Relaxed structures from a DFT study of interstitial W in ZrSiO4 (I41/amd)

They can include metastable forms and reference structures, such as a clean host or a free molecule. Learned potentials proposed many of the starting structures, and made any amorphous part.

A periodic cell (O168Si42WZr42, charge -1, atomic moments summing to 0.9 μB), relaxed in r2SCAN:
253
Lattice="-13.2452 0 5.988 -6.6226 -13.2452 0 3.3113 3.3113 14.9701" pbc="T T T"
O -4.504 -8.26 0.27
Si -3.298 -4.959 0.748
O -6.734 -10.304 1.162
O -7.04 -12.8 1.308
O -9.941 -12.791 1.831
O -3.294 -6.182 1.813
O -3.313 -3.744 1.826
Si -6.611 -4.951 2.245
Zr -3.328 -1.647 2.245
Si -6.845 -11.469 2.253
O -5.388 -8.274 2.637
O -7.826 -8.258 2.678
O -1.251 -1.729 2.691
O -5.411 -1.638 2.67
O -12.044 -11.582 3.318
O -7.828 -4.95 3.32
O -5.391 -4.969 3.314
O -7.921 -11.431 3.423
Si -6.592 -8.273 3.73
Zr -3.295 -4.978 3.732
Si -6.623 -1.647 3.75
Zr -10.002 -11.577 3.772
Zr -9.919 -4.94 3.753
O -9.943 -9.484 4.168
O -3.299 -7.067 4.153
O -9.916 -7.04 4.172
O -3.319 -2.881 4.172
O -9.962 -2.835 4.195
O -3.306 -0.434 4.171
O -13.245 -9.489 4.798
O -6.564 -9.505 4.795
O -13.222 -7.052 4.807
O -6.594 -7.06 4.81
O -6.592 -2.874 4.81
O -6.62 -0.429 4.822
O -0.011 -0.439 4.786
Zr -13.324 -11.587 5.246
Si -9.921 -8.267 5.237
Zr -13.23 -4.971 5.237
Zr -6.6 -4.96 5.236
Si -3.301 -1.659 5.238
Zr -6.643 -11.594 5.266
Si -9.89 -1.597 5.253
O -15.396 -11.593 5.618
O -11.181 -11.586 5.673
O -8.731 -11.602 5.699
O -11.133 -4.966 5.667
O -8.694 -4.969 5.66
O -4.512 -4.977 5.657
O -2.073 -4.975 5.656
O -11.138 -8.276 6.311
O -8.692 -8.291 6.299
O -4.513 -8.284 6.294
O -15.311 -8.243 6.3
O -8.659 -1.699 6.298
O -4.513 -1.655 6.315
O -2.076 -1.655 6.307
O -11.111 -1.572 6.36
Si -16.757 -11.498 6.582
Si -9.962 -11.598 6.748
Zr -13.23 -8.283 6.729
Zr -6.602 -8.273 6.725
Si -9.91 -4.987 6.737
Si -3.292 -4.973 6.729
Zr -13.318 -1.7 6.707
Zr -6.595 -1.652 6.748
O -13.232 -3.786 7.136
O -13.254 -10.371 7.15
O -6.622 -10.373 7.151
O -13.221 -6.206 7.162
O -6.609 -6.188 7.155
O -6.583 -3.754 7.151
O -6.603 0.436 7.175
O 0 0.437 7.156
W -11.542 0.186 7.594
O -16.493 -10.359 7.776
O -9.942 -10.375 7.814
O -9.913 -6.218 7.795
O -3.293 -6.193 7.798
O -9.895 -3.795 7.828
O -3.288 -3.753 7.801
O -3.318 0.429 7.817
O -9.429 0.358 7.938
Si -13.224 -11.582 8.234
Si -6.623 -11.588 8.231
Zr -16.535 -8.304 8.211
Zr -9.918 -8.293 8.231
Zr -3.304 -8.288 8.206
Si -13.224 -4.983 8.229
Si -6.598 -4.968 8.229
Zr -3.277 -1.66 8.231
Zr -9.798 -1.711 8.332
O -7.829 -8.278 8.65
O -5.397 -8.272 8.637
O -14.442 -8.28 8.654
O -12.005 -8.29 8.657
O -12.033 -1.788 8.699
O -7.727 -1.723 8.675
O -5.325 -1.656 8.68
O -1.192 -1.642 8.65
O -18.72 -11.654 9.157
O -11.992 -11.587 9.295
O -14.445 -4.968 9.301
O -12.008 -4.973 9.307
O -7.814 -4.971 9.306
O -5.377 -4.966 9.296
O -1.218 1.661 9.3
O 1.22 1.658 9.295
O -14.388 -11.512 9.362
Zr -16.476 -11.641 9.635
Si -13.225 -8.281 9.725
Si -6.609 -8.272 9.723
Zr -9.909 -4.99 9.727
Zr -3.288 -4.977 9.728
Si -13.277 -1.7 9.742
Si 0.023 -1.628 9.727
Zr -3.305 1.651 9.735
Si -6.535 -1.666 9.755
O -16.546 -9.514 10.125
O -9.913 -7.068 10.149
O -3.305 -7.068 10.14
O -9.911 -9.503 10.158
O -9.866 -2.923 10.216
O -3.269 -2.879 10.159
O -9.921 -0.473 10.226
O -3.277 -0.436 10.159
O -13.208 -9.487 10.813
O -6.612 -9.495 10.787
O -13.229 -7.058 10.794
O -6.601 -7.051 10.793
O -13.261 -2.889 10.84
O -6.559 -2.878 10.83
O -6.585 -0.436 10.812
O 0.014 -0.409 10.795
Zr -13.236 -11.58 11.233
Si -16.541 -8.3 11.199
Si -9.908 -8.283 11.227
Si -3.324 -8.301 11.205
Zr -13.228 -4.977 11.228
Zr -6.599 -4.968 11.228
Si -3.284 -1.657 11.228
Zr 0.002 1.678 11.227
Si -9.911 -1.693 11.273
O -17.799 -11.616 11.607
O -15.331 -11.609 11.642
O -4.507 -4.95 11.63
O -4.522 1.656 11.649
O 2.09 1.675 11.649
O -11.136 -4.975 11.654
O -8.69 -4.985 11.655
O -2.064 -4.978 11.656
O -2.086 1.662 11.655
O -15.322 -8.291 12.276
O -11.134 -8.271 12.292
O -8.692 -8.273 12.3
O -4.535 -8.299 12.274
O -11.145 -1.697 12.321
O -8.689 -1.672 12.339
O -4.505 -1.647 12.301
O -2.07 -1.638 12.303
Zr -13.23 -8.278 12.71
Zr -6.581 -8.264 12.736
Si -9.912 -4.968 12.722
Si -3.297 -4.962 12.715
Zr -13.231 -1.663 12.729
Zr -6.595 -1.648 12.74
Zr 0.016 -1.625 12.723
Si -9.954 1.639 12.68
Si -3.308 1.663 12.724
O -13.239 -10.366 13.149
O -6.642 -10.358 13.145
O -13.234 -6.185 13.142
O -6.604 -6.166 13.144
O -0.017 0.455 13.144
O -13.231 -3.745 13.152
O -6.604 -3.733 13.155
O -6.614 0.441 13.155
O -16.573 -10.381 13.755
O -9.941 -10.362 13.792
O -9.917 -6.183 13.796
O -3.361 -6.162 13.791
O -9.908 -3.746 13.794
O -3.294 -3.724 13.775
O -9.949 0.431 13.776
O -3.314 0.446 13.798
Zr -9.915 -8.27 14.212
Si -13.229 -4.967 14.216
Si -6.601 -4.952 14.223
Zr -9.909 -1.651 14.234
Zr -3.29 -1.638 14.219
Si -6.624 1.662 14.224
Si -0.04 1.671 14.217
Zr -3.185 -8.277 14.272
O -14.46 -8.28 14.618
O -12.016 -8.265 14.622
O -5.406 -8.244 14.622
O -12.004 -1.638 14.648
O -7.841 -8.27 14.652
O -7.819 -1.632 14.664
O -5.383 -1.634 14.655
O -1.21 -1.627 14.65
O -14.45 -4.957 15.282
O -12.003 -4.953 15.277
O -7.822 -4.955 15.292
O -5.39 -4.924 15.301
O 1.16 1.649 15.298
O -7.85 1.662 15.286
O -5.408 1.663 15.299
O -1.257 1.67 15.289
Si -13.239 -8.27 15.688
Si -6.609 -8.265 15.712
Zr -9.905 -4.954 15.711
Zr -3.29 -4.928 15.682
Si -6.6 -1.629 15.734
Zr -9.937 1.663 15.693
Zr -3.329 1.67 15.723
O -16.582 -9.503 16.092
O -9.938 -9.487 16.136
O -9.925 -7.045 16.136
O -9.901 -2.855 16.134
O -3.301 -2.853 16.135
O -9.92 -0.42 16.145
O -3.304 -0.417 16.149
O -13.232 -9.491 16.75
O -13.242 -7.033 16.74
O -6.616 -7.044 16.789
O -13.228 -2.844 16.783
O -6.602 -2.85 16.804
O -6.605 -0.409 16.808
Si -9.935 -8.265 17.203
Zr -6.597 -4.952 17.216
Zr -13.204 -4.921 17.192
Si -9.913 -1.642 17.215
Zr -6.634 1.693 17.23
O -8.68 -4.961 17.638
O -11.097 -4.898 17.591
O -8.721 1.684 17.631
O -4.54 1.666 17.656
O -15.334 -8.358 18.225
O -11.15 -8.263 18.267
O -11.137 -1.647 18.28
O -8.696 -1.645 18.289
Zr -13.241 -8.176 18.65
Si -9.909 -4.955 18.698
Si -9.934 1.673 18.708
O -13.015 -6.049 19.006
O -13.24 -3.676 19.136
O -6.632 2.927 19.143
O -9.933 0.432 19.759
O -9.936 2.873 19.806
Si -13.198 -4.927 20.172
O -14.389 -7.59 20.293
O -12.012 -1.636 20.632

A periodic cell (O168Si42WZr42, charge +1, atomic moments summing to 0.9 μB), relaxed in r2SCAN:
253
Lattice="-13.2452 0 5.988 -6.6226 -13.2452 0 3.3113 3.3113 14.9701" pbc="T T T"
O -4.531 -8.289 0.334
Si -3.312 -4.954 0.746
O -6.74 -10.334 1.137
O -7.07 -12.791 1.292
O -9.949 -12.793 1.829
O -3.307 -6.174 1.819
O -3.33 -3.74 1.823
Zr -3.346 -1.651 2.242
Si -6.844 -11.475 2.256
Si -6.624 -4.953 2.252
O -7.843 -8.278 2.68
O -5.405 -8.287 2.662
O -1.264 -1.731 2.684
O -5.419 -1.64 2.67
O -12.037 -11.581 3.307
O -7.843 -4.957 3.324
O -5.404 -4.967 3.322
O -7.899 -11.423 3.437
Si -6.616 -8.277 3.746
Zr -9.934 -4.97 3.747
Zr -3.313 -4.953 3.747
Si -6.631 -1.652 3.747
Zr -9.979 -11.579 3.765
O -9.961 -9.494 4.17
O -9.934 -7.058 4.169
O -3.317 -7.056 4.166
O -9.957 -2.865 4.164
O -3.33 -2.87 4.171
O -3.305 -0.425 4.171
O -13.223 -9.497 4.807
O -6.571 -9.51 4.808
O -13.248 -7.062 4.812
O -6.621 -7.061 4.82
O -6.603 -2.873 4.814
O -6.631 -0.426 4.813
O -0.045 -0.404 4.788
Zr -13.206 -11.583 5.215
Si -9.937 -8.277 5.242
Zr -13.243 -4.984 5.234
Zr -6.618 -4.961 5.243
Si -9.879 -1.654 5.232
Si -3.303 -1.65 5.239
Zr -6.658 -11.581 5.298
O -15.285 -11.425 5.544
O -11.148 -11.585 5.675
O -8.718 -11.595 5.707
O -11.15 -4.979 5.659
O -8.713 -4.965 5.668
O -4.527 -4.972 5.666
O -2.089 -4.963 5.663
O -17.76 -11.668 5.898
O -15.339 -8.282 6.302
O -11.152 -8.278 6.318
O -8.708 -8.295 6.304
O -4.535 -8.266 6.319
O -8.67 -1.732 6.299
O -2.076 -1.656 6.304
O -11.132 -1.603 6.294
O -4.516 -1.643 6.315
Si -16.339 -11.476 6.726
Zr -13.242 -8.281 6.735
Zr -6.621 -8.265 6.74
Si -9.935 -4.987 6.738
Si -3.308 -4.968 6.738
Zr -13.359 -1.722 6.682
Zr -6.587 -1.657 6.744
Si -9.939 -11.594 6.764
O -13.223 -3.783 7.147
O -13.248 -10.37 7.162
O -6.622 -10.371 7.165
O -13.248 -6.206 7.162
O -6.624 -6.185 7.165
O -6.599 -3.749 7.161
O -6.611 0.447 7.154
O 0.004 0.44 7.164
W -11.591 0.126 7.486
O -9.489 0.454 7.69
O -9.944 -10.371 7.823
O -16.444 -10.335 7.845
O -9.929 -6.208 7.805
O -3.308 -6.186 7.815
O -9.955 -3.783 7.824
O -3.303 -3.749 7.81
O -3.315 0.429 7.824
Si -13.221 -11.588 8.236
Zr -9.935 -8.285 8.236
Zr -3.314 -8.271 8.236
Zr -16.551 -8.236 8.243
Si -13.243 -4.986 8.233
Si -6.617 -4.964 8.238
Zr -3.285 -1.661 8.237
Si -0.003 1.657 8.243
Zr -9.82 -1.722 8.29
O -14.466 -8.272 8.661
O -12.026 -8.284 8.66
O -7.839 -8.279 8.656
O -5.401 -8.273 8.664
O -7.757 -1.666 8.663
O -5.349 -1.651 8.67
O -1.201 -1.656 8.655
O -12.047 -1.605 8.677
O -18.669 -11.667 9.072
O -14.423 -11.562 9.34
O -12.007 -11.592 9.307
O -14.466 -4.964 9.303
O -12.028 -4.98 9.311
O -7.838 -4.96 9.307
O -5.398 -4.97 9.311
O -1.222 1.656 9.309
O 1.217 1.661 9.307
Zr -16.491 -11.58 9.729
Si -13.245 -8.277 9.731
Si -6.623 -8.275 9.732
Zr -9.932 -4.984 9.734
Zr -3.31 -4.964 9.734
Si -13.3 -1.654 9.739
Si -6.559 -1.653 9.748
Si 0.015 -1.653 9.732
Zr -3.309 1.651 9.743
O -16.575 -9.498 10.164
O -9.934 -9.501 10.159
O -9.936 -7.063 10.153
O -3.284 -7.058 10.175
O -9.905 -2.885 10.186
O -3.293 -2.878 10.16
O -9.882 -0.431 10.155
O -3.289 -0.438 10.164
O -13.243 -9.493 10.809
O -6.622 -9.495 10.803
O -13.249 -7.057 10.803
O -6.624 -7.056 10.805
O -13.223 -2.865 10.808
O -6.586 -2.871 10.817
O -6.592 -0.431 10.814
O 0.01 -0.433 10.802
Zr -13.231 -11.583 11.238
Si -16.565 -8.273 11.231
Si -9.942 -8.28 11.226
Si -3.289 -8.279 11.245
Zr -13.243 -4.97 11.225
Zr -6.622 -4.962 11.231
Si -3.298 -1.659 11.233
Si -9.916 -1.647 11.239
Zr -0.011 1.658 11.227
O -17.788 -11.597 11.596
O -15.352 -11.577 11.645
O -11.154 -4.966 11.65
O -2.089 -4.958 11.65
O 2.083 1.663 11.64
O -8.712 -4.971 11.652
O -4.528 -4.968 11.656
O -4.534 1.655 11.653
O -2.098 1.658 11.656
O -15.342 -8.276 12.299
O -11.162 -8.273 12.296
O -8.724 -8.274 12.298
O -4.522 -8.274 12.308
O -4.518 -1.656 12.306
O -2.082 -1.658 12.308
O -11.152 -1.628 12.289
O -8.703 -1.646 12.313
Si -16.585 -11.584 12.707
Zr -13.251 -8.273 12.718
Zr -6.644 -8.269 12.714
Si -9.934 -4.961 12.722
Si -3.306 -4.964 12.723
Zr -13.236 -1.66 12.73
Zr -6.609 -1.653 12.733
Zr 0.003 -1.654 12.725
Si -3.318 1.659 12.728
O -6.652 -10.364 13.141
O -13.248 -6.183 13.147
O -6.629 -6.179 13.147
O -13.239 -3.743 13.148
O -0.033 0.44 13.139
O -13.256 -10.365 13.15
O -6.625 -3.741 13.151
O -6.633 0.441 13.152
O -16.59 -10.364 13.782
O -9.956 -10.365 13.793
O -9.939 -6.178 13.795
O -3.296 -6.189 13.79
O -9.936 -3.737 13.79
O -3.306 -3.747 13.801
O -9.957 0.445 13.783
O -3.325 0.438 13.798
Zr -9.945 -8.272 14.209
Zr -3.383 -8.27 14.224
Si -13.244 -4.964 14.22
Si -6.627 -4.96 14.221
Zr -9.924 -1.649 14.223
Zr -3.307 -1.645 14.222
Si -6.639 1.66 14.222
Si -0.063 1.66 14.208
O -14.47 -8.28 14.64
O -12.031 -8.274 14.642
O -7.867 -8.276 14.644
O -5.45 -8.248 14.613
O -12.014 -1.653 14.643
O -1.22 -1.653 14.647
O -5.399 -1.651 14.651
O -7.839 -1.648 14.653
O -14.461 -4.963 15.294
O -12.027 -4.964 15.294
O -7.844 -4.96 15.294
O -5.406 -4.952 15.293
O 1.135 1.648 15.292
O -7.859 1.659 15.293
O -5.424 1.661 15.299
O -1.273 1.665 15.285
Si -13.252 -8.278 15.706
Si -6.652 -8.27 15.716
Zr -9.935 -4.958 15.712
Zr -3.32 -4.925 15.711
Si -6.619 -1.651 15.723
Zr -9.944 1.661 15.713
Zr -3.338 1.661 15.719
O -9.935 -9.495 16.129
O -9.928 -7.049 16.129
O -9.934 -2.868 16.139
O -3.312 -2.862 16.148
O -9.929 -0.426 16.144
O -3.316 -0.427 16.148
O -16.539 -9.494 16.154
O -13.256 -9.494 16.787
O -13.253 -7.061 16.785
O -6.626 -7.051 16.788
O -13.238 -2.873 16.79
O -6.618 -2.869 16.797
O -6.625 -0.43 16.794
Si -9.934 -8.272 17.187
Zr -13.249 -4.955 17.211
Zr -6.627 -4.959 17.216
Si -9.932 -1.651 17.214
Zr -6.632 1.652 17.212
O -11.161 -4.978 17.644
O -8.718 -4.957 17.631
O -8.715 1.682 17.65
O -4.547 1.657 17.651
O -11.155 -8.28 18.243
O -15.331 -8.292 18.345
O -11.154 -1.661 18.284
O -8.713 -1.655 18.287
Zr -13.215 -8.27 18.652
Si -9.933 -4.966 18.706
Si -9.949 1.662 18.702
O -13.297 -6.199 19.143
O -13.249 -3.751 19.134
O -6.578 2.907 19.165
O -9.962 0.425 19.754
O -9.985 2.878 19.786
Si -13.255 -4.967 20.207
O -12.026 -1.646 20.633

A periodic cell (O168Si42WZr42, charge +3, atomic moments summing to 2.8 μB), relaxed in r2SCAN:
253
Lattice="-13.2452 0 5.988 -6.6226 -13.2452 0 3.3113 3.3113 14.9701" pbc="T T T"
O -4.53 -8.291 0.335
Si -3.308 -4.945 0.742
O -6.771 -10.314 1.113
O -6.942 -12.773 1.252
O -9.919 -12.805 1.82
O -3.305 -6.162 1.818
O -3.317 -3.729 1.82
Si -6.827 -11.426 2.245
Si -6.623 -4.942 2.256
Zr -3.378 -1.652 2.257
O -1.243 -1.721 2.647
O -7.841 -8.278 2.681
O -5.403 -8.291 2.659
O -5.428 -1.639 2.679
O -12.028 -11.598 3.31
O -7.841 -4.954 3.329
O -5.4 -4.959 3.324
O -7.866 -11.451 3.429
Si -6.614 -8.281 3.745
Zr -9.931 -4.974 3.746
Zr -3.31 -4.948 3.75
Si -6.647 -1.656 3.748
Zr -9.973 -11.577 3.753
O -9.954 -9.504 4.165
O -9.939 -7.062 4.169
O -3.32 -7.045 4.164
O -9.964 -2.864 4.188
O -3.319 -2.862 4.163
O -3.293 -0.426 4.163
O -13.227 -9.519 4.807
O -6.562 -9.527 4.797
O -13.246 -7.088 4.808
O -6.62 -7.068 4.822
O -6.611 -2.873 4.821
O -6.64 -0.434 4.82
O -0.033 -0.389 4.768
Zr -13.211 -11.592 5.223
Si -9.936 -8.285 5.238
Zr -13.244 -5.034 5.209
Zr -6.618 -4.972 5.243
Si -9.878 -1.644 5.234
Si -3.284 -1.647 5.237
Zr -6.672 -11.578 5.327
O -15.315 -11.455 5.551
O -11.155 -11.602 5.668
O -8.727 -11.597 5.697
O -11.16 -4.984 5.668
O -8.714 -4.977 5.668
O -4.527 -4.963 5.665
O -2.089 -4.957 5.658
O -17.82 -11.695 6.004
O -15.338 -8.285 6.299
O -11.154 -8.291 6.312
O -8.706 -8.305 6.299
O -4.54 -8.255 6.322
O -8.689 -1.726 6.334
O -2.059 -1.654 6.3
O -11.137 -1.572 6.323
O -4.503 -1.642 6.304
Si -16.354 -11.428 6.735
Zr -13.244 -8.304 6.738
Zr -6.621 -8.262 6.747
Si -9.935 -5.022 6.729
Si -3.305 -4.965 6.738
Zr -13.46 -1.84 6.656
Zr -6.553 -1.668 6.727
Si -9.947 -11.605 6.759
O -13.259 -10.391 7.162
O -6.627 -10.377 7.168
O -13.247 -6.222 7.152
O -6.627 -6.183 7.163
O -13.229 -3.8 7.153
O -6.61 -3.746 7.164
O -6.641 0.426 7.162
O 0.005 0.441 7.165
W -11.59 0.089 7.485
O -9.617 0.47 7.728
O -9.948 -10.384 7.817
O -9.93 -6.225 7.81
O -3.309 -6.184 7.812
O -9.947 -3.8 7.814
O -3.303 -3.743 7.806
O -3.314 0.419 7.817
O -16.409 -10.317 7.868
Si -13.219 -11.604 8.24
Zr -9.934 -8.311 8.231
Zr -3.314 -8.271 8.236
Zr -16.55 -8.213 8.239
Si -13.241 -5.021 8.238
Si -6.618 -4.967 8.239
Zr -3.266 -1.662 8.243
Zr -9.716 -1.839 8.313
Si 0 1.653 8.253
O -12.039 -1.574 8.646
O -14.468 -8.274 8.661
O -12.029 -8.297 8.655
O -7.842 -8.283 8.653
O -5.403 -8.273 8.664
O -7.746 -1.687 8.678
O -5.344 -1.651 8.655
O -1.19 -1.657 8.652
O -18.607 -11.694 8.966
O -14.43 -11.592 9.338
O -12.007 -11.602 9.307
O -14.463 -4.974 9.299
O -12.016 -4.985 9.298
O -7.847 -4.955 9.303
O -5.4 -4.973 9.31
O -1.221 1.649 9.313
O 1.218 1.659 9.316
Si -13.245 -8.286 9.73
Si -6.626 -8.279 9.73
Zr -3.306 -4.965 9.728
Si 0.026 -1.653 9.73
Si -13.298 -1.643 9.735
Zr -3.303 1.641 9.74
Zr -16.448 -11.527 9.793
Zr -9.929 -5.034 9.753
Si -6.524 -1.658 9.758
O -9.905 -0.444 10.101
O -16.579 -9.484 10.176
O -9.937 -9.516 10.155
O -9.94 -7.085 10.154
O -3.277 -7.057 10.172
O -9.889 -2.89 10.171
O -3.293 -2.877 10.157
O -3.288 -0.441 10.162
O -13.252 -9.504 10.804
O -6.628 -9.496 10.805
O -13.244 -7.061 10.797
O -6.634 -7.06 10.804
O -13.214 -2.864 10.781
O -6.575 -2.877 10.815
O -6.583 -0.43 10.808
O 0.02 -0.436 10.802
Si -16.568 -8.252 11.24
Si -9.95 -8.303 11.227
Si -3.284 -8.278 11.234
Zr -13.243 -4.976 11.224
Zr -6.614 -4.967 11.232
Si -3.295 -1.66 11.233
Si -9.918 -1.636 11.225
Zr -0.005 1.655 11.228
Zr -6.589 1.657 11.251
O -17.782 -11.598 11.587
O -11.148 -4.971 11.641
O -8.713 -4.986 11.647
O -2.083 -4.948 11.643
O -15.35 -11.577 11.657
O -4.525 -4.96 11.652
O -4.527 1.651 11.651
O -2.093 1.656 11.656
O 2.086 1.679 11.662
O -15.344 -8.267 12.298
O -11.168 -8.285 12.295
O -8.731 -8.283 12.299
O -4.526 -8.27 12.296
O -4.517 -1.655 12.305
O -2.079 -1.66 12.306
O -11.152 -1.63 12.269
O -8.701 -1.63 12.291
Si -16.591 -11.584 12.72
Zr -13.255 -8.278 12.717
Zr -6.666 -8.273 12.703
Si -9.932 -4.966 12.722
Si -3.301 -4.942 12.711
Zr -13.223 -1.668 12.729
Zr -6.609 -1.657 12.735
Zr 0.004 -1.659 12.72
Si -3.313 1.659 12.726
O -13.254 -10.371 13.149
O -6.657 -10.363 13.147
O -13.246 -6.183 13.138
O -6.617 -6.189 13.15
O -13.235 -3.746 13.136
O -6.629 -3.747 13.147
O -6.631 0.44 13.15
O -0.04 0.434 13.141
O -16.598 -10.364 13.786
O -9.955 -10.367 13.794
O -9.939 -6.183 13.794
O -3.292 -6.175 13.775
O -9.93 -3.737 13.782
O -3.301 -3.736 13.801
O -9.964 0.442 13.785
O -3.321 0.442 13.799
Zr -9.951 -8.275 14.212
Zr -3.425 -8.216 14.159
Si -13.241 -4.966 14.213
Si -6.624 -4.964 14.219
Zr -9.918 -1.651 14.217
Zr -3.306 -1.633 14.22
Si -6.644 1.657 14.222
Si -0.095 1.656 14.197
O -14.471 -8.282 14.634
O -12.031 -8.279 14.637
O -7.866 -8.281 14.642
O -5.442 -8.275 14.614
O -12.009 -1.656 14.634
O -7.836 -1.651 14.649
O -1.216 -1.651 14.646
O -5.397 -1.65 14.651
O -14.458 -4.962 15.287
O -12.024 -4.964 15.289
O -7.84 -4.968 15.294
O -5.401 -4.95 15.289
O 1.126 1.631 15.276
O -7.861 1.655 15.298
O -5.432 1.656 15.303
O -1.276 1.667 15.299
Si -13.252 -8.282 15.695
Si -6.655 -8.277 15.712
Zr -9.934 -4.965 15.708
Zr -3.32 -4.899 15.711
Si -6.618 -1.652 15.723
Zr -9.946 1.661 15.72
Zr -3.353 1.663 15.713
O -9.934 -9.502 16.132
O -9.923 -7.056 16.131
O -9.928 -2.874 16.134
O -9.927 -0.427 16.146
O -16.532 -9.497 16.155
O -3.308 -2.851 16.152
O -3.313 -0.417 16.151
O -13.254 -9.495 16.784
O -13.248 -7.067 16.781
O -6.614 -7.063 16.787
O -13.231 -2.873 16.788
O -6.615 -2.87 16.799
O -6.625 -0.434 16.802
Si -9.924 -8.278 17.187
Zr -13.248 -4.951 17.199
Zr -6.626 -4.96 17.209
Si -9.929 -1.656 17.207
Zr -6.641 1.643 17.211
O -11.163 -4.995 17.642
O -8.715 -4.973 17.631
O -8.711 1.68 17.668
O -4.56 1.656 17.654
O -11.144 -8.285 18.251
O -11.146 -1.676 18.285
O -8.714 -1.663 18.29
O -15.336 -8.291 18.354
Zr -13.199 -8.267 18.621
Si -9.934 -4.992 18.7
Si -9.943 1.675 18.715
O -13.243 -3.758 19.131
O -13.307 -6.218 19.153
O -6.587 2.921 19.181
O -9.973 0.42 19.768
O -9.959 2.865 19.839
Si -13.255 -4.972 20.204
O -12.015 -1.64 20.635
